Relaxed structures: Fe2Ni3

In Fe2Ni3, every Ni atom was replaced by Co, Pt or Au. Each began in the structure of Fe2Ni3, and the atoms and the lattice relaxed within its symmetry.

Fe2Ni3 (I4/mmm), spin-polarized, relaxed in PBE (VASP):
{"group": "I4/mmm", "cell": {"a": 2.51, "c": 17.787}, "sites": [["Fe", "4e", 0, 0, 0.1004], ["Ni", "2b", 0, 0, 0.5], ["Ni", "4e", 0, 0, 0.2998]]}

Fe2Co3 (I4/mmm), spin-polarized, relaxed in PBE (VASP):
{"group": "I4/mmm", "cell": {"a": 2.52, "c": 17.683}, "sites": [["Co", "2b", 0, 0, 0.5], ["Co", "4e", 0, 0, 0.2973], ["Fe", "4e", 0, 0, 0.1002]]}

Fe2Pt3 (I4/mmm), spin-polarized, relaxed in PBE (VASP):
{"group": "I4/mmm", "cell": {"a": 2.739, "c": 19.085}, "sites": [["Fe", "4e", 0, 0, 0.0982], ["Pt", "2b", 0, 0, 0.5], ["Pt", "4e", 0, 0, 0.306]]}

Fe2Pt3 (I4/mmm), held on the lattice of Fe2Ni3, spin-polarized, relaxed in PBE (VASP):
{"group": "I4/mmm", "cell": {"a": 2.51, "c": 17.787}, "sites": [["Fe", "4e", 0, 0, 0.0977], ["Pt", "2b", 0, 0, 0.5], ["Pt", "4e", 0, 0, 0.3066]]}
